Relaxed structures: Hf2CoNi

In Hf2CoNi, one Hf atom in 16 was replaced by Ti or Zr. All runs used one cell of 32 atoms, in which the atoms and the lattice relaxed.

Hf2CoNi (P4/mmm), relaxed in r2SCAN:
{"group": "P4/mmm", "cell": {"a": 4.459, "c": 3.128}, "sites": [["Co", "1a", 0, 0, 0], ["Hf", "2e", 0, 0.5, 0.5], ["Ni", "1c", 0.5, 0.5, 0]]}

Hf2CoNi (P4/mmm), relaxed in PBEsol:
{"group": "P4/mmm", "cell": {"a": 4.428, "c": 3.112}, "sites": [["Co", "1a", 0, 0, 0], ["Hf", "2e", 0, 0.5, 0.5], ["Ni", "1c", 0.5, 0.5, 0]]}

Hf2CoNi (P4/mmm), relaxed in HSEsol:
{"group": "P4/mmm", "cell": {"a": 4.488, "c": 3.018}, "sites": [["Co", "1a", 0, 0, 0], ["Hf", "2e", 0, 0.5, 0.5], ["Ni", "1c", 0.5, 0.5, 0]]}

Hf2CoNi (P4/mmm), relaxed in HSE06:
{"group": "P4/mmm", "cell": {"a": 4.532, "c": 3.048}, "sites": [["Co", "1a", 0, 0, 0], ["Hf", "2e", 0, 0.5, 0.5], ["Ni", "1c", 0.5, 0.5, 0]]}

Ti substituting for Hf in Hf2CoNi (P4/mmm), 1 in 16, relaxed in r2SCAN:
{"group": "Immm", "cell": {"a": 8.882, "b": 8.89, "c": 12.482}, "sites": [["Co", "8m", 0.2419, 0, 0.3782], ["Co", "8m", 0.2474, 0.5, 0.3728], ["Hf", "2a", 0, 0, 0], ["Hf", "2b", 0, 0.5, 0.5], ["Hf", "2d", 0, 0.5, 0], ["Hf", "4i", 0, 0, 0.251], ["Hf", "4j", 0, 0.5, 0.2512], ["Hf", "8k", 0.25, 0.25, 0.25], ["Hf", "8n", 0.2488, 0.2488, 0.5], ["Ni", "8l", 0, 0.2367, 0.3827], ["Ni", "8l", 0, 0.2536, 0.1249], ["Ti", "2c", 0, 0, 0.5]]}

Ti substituting for Hf in Hf2CoNi (P4/mmm), 1 in 16, relaxed in PBEsol:
{"group": "Immm", "cell": {"a": 8.825, "b": 8.826, "c": 12.42}, "sites": [["Co", "8l", 0, 0.2472, 0.3731], ["Co", "8l", 0, 0.2592, 0.1212], ["Hf", "2a", 0, 0, 0], ["Hf", "2b", 0, 0.5, 0.5], ["Hf", "2c", 0, 0, 0.5], ["Hf", "4i", 0, 0, 0.2512], ["Hf", "4j", 0, 0.5, 0.2491], ["Hf", "8k", 0.25, 0.25, 0.25], ["Hf", "8n", 0.2489, 0.2509, 0], ["Ni", "8m", 0.2381, 0.5, 0.1179], ["Ni", "8m", 0.2468, 0, 0.1257], ["Ti", "2d", 0, 0.5, 0]]}

Ti substituting for Hf in Hf2CoNi (P4/mmm), 1 in 16, relaxed in HSEsol (doubtful: the cells may differ in a second way, such as a distortion that only some of them made, so their differences needn't come from the stated change):
{"group": "Immm", "cell": {"a": 8.827, "b": 9.069, "c": 12.056}, "sites": [["Co", "8m", 0.2457, 0, 0.3761], ["Co", "8m", 0.2483, 0, 0.1236], ["Hf", "2a", 0, 0, 0], ["Hf", "2b", 0, 0.5, 0.5], ["Hf", "2d", 0, 0.5, 0], ["Hf", "4i", 0, 0, 0.2459], ["Hf", "4j", 0, 0.5, 0.2571], ["Hf", "8k", 0.25, 0.25, 0.25], ["Hf", "8n", 0.2483, 0.2497, 0.5], ["Ni", "8l", 0, 0.2162, 0.3825], ["Ni", "8l", 0, 0.2735, 0.1285], ["Ti", "2c", 0, 0, 0.5]]}

Ti substituting for Hf in Hf2CoNi (P4/mmm), 1 in 16, relaxed in HSE06 (doubtful: the cells may differ in a second way, such as a distortion that only some of them made, so their differences needn't come from the stated change):
{"group": "Immm", "cell": {"a": 8.912, "b": 9.168, "c": 12.182}, "sites": [["Co", "8m", 0.245, 0, 0.3761], ["Co", "8m", 0.2495, 0, 0.1242], ["Hf", "2a", 0, 0, 0], ["Hf", "2b", 0, 0.5, 0.5], ["Hf", "2d", 0, 0.5, 0], ["Hf", "4i", 0, 0, 0.2459], ["Hf", "4j", 0, 0.5, 0.2566], ["Hf", "8k", 0.25, 0.25, 0.25], ["Hf", "8n", 0.2482, 0.2499, 0.5], ["Ni", "8l", 0, 0.2153, 0.3825], ["Ni", "8l", 0, 0.2737, 0.1276], ["Ti", "2c", 0, 0, 0.5]]}
